FeSeSN3Cl2 (P-1)

This crystal was derived from VS2N3Cl2 (P-1) by replacing 50% of the S by Se in an ordered pattern, then replacing V by Fe.

Method
Structure relaxed by r2SCAN+rVV10 in the program VASP. Also run on that structure: the hybrid HSE06 (VASP). Relaxed separately: rev-vdW-DF2 (VASP).

Computing times, on virtual CPUs of a shared Intel Xeon server
Method | k-points | One run
r2SCAN+rVV10 (VASP) | 4×4×3 | not given
rev-vdW-DF2 (VASP) | 4×4×3 | not given
LAK (VASP) | 4×4×3 | not given
TASK (VASP) | 4×4×3 | not given
r2SCANh (VASP) | 3×2×2 | not given
HSE06 (VASP) | 3×2×2 | not given
PBEsol+DMFT (w2dynamics) | 6×6×4 | 20 min on 8 CPUs
One run is the wall time to compute the 16-atom cell from scratch, at fixed geometry with those k-points, plus any analysis of its bands, orbitals and charges, which differs between methods. DMFT's k-points and times are for primitive cells, which can have fewer atoms, and one run covers its bands and all the iterations of its loop.

An atom moved by 1.1 Å as the cell relaxed, so its bonds may not be those that it was built with. The cell's proportions changed by 36% as it relaxed. The formation energy's elemental references include the S8 molecule. Bulk FeSeSN3Cl2 was computed with parallel spins. At its relaxed geometry under rev-vdW-DF2, one antiparallel start ends within 15 meV per magnetic atom, so the true order is left open. That test may not hold for r2SCAN+rVV10, which finds much larger moments.

Structure
Triclinic, P-1 (No. 2), with a = 5.704 Å, b = 6.833 Å, c = 8.079 Å, α = 87.9°, β = 78.4°, γ = 72.2°
N 2i (0.076, 0.126, 0.361), 2i (0.084, 0.362, 0.096), 2i (0.617, 0.409, 0.301)
S 2i (0.228, 0.191, 0.200)
Se 2i (0.736, 0.222, 0.432)
Cl 2i (0.246, 0.197, 0.711), 2i (0.347, 0.726, 0.076)
Fe 2i (0.744, 0.527, 0.120)

Stability
In r2SCAN+rVV10 it is unstable against its elements.

Properties
Property | Method and value
Band gap (eV) | r2SCAN+rVV10 gives 0.63, HSE06 gives 1.65, rev-vdW-DF2 gives 0.19
Formation energy (eV/atom) | r2SCAN+rVV10 gives 0.047
Spin moment per atom (μB) | r2SCAN+rVV10 gives 0.38, HSE06 gives 0.38, rev-vdW-DF2 gives 0.12
Volume per atom (Å³) | r2SCAN+rVV10 gives 18.35

In r2SCAN+rVV10 the valence edge is mainly Fe d; the conduction edge is mainly Fe d and N p. Dynamical mean-field theory (PBEsol+DMFT in w2dynamics; U = 7.2 eV and J = 0.82 eV on Fe d; a static U of 4 eV on Cl p and 6 eV on N p and 3 eV on S p and 3 eV on Se p) describes the paramagnet at 600 K. Such results depend on U and J, and a gap is typically 0.6 eV off. The paramagnet is an insulator, whose states are 45% Fe d just below the gap and 52% just above. It has a gap of about 0.6 eV and unscreened d moments of up to 3.1 μB.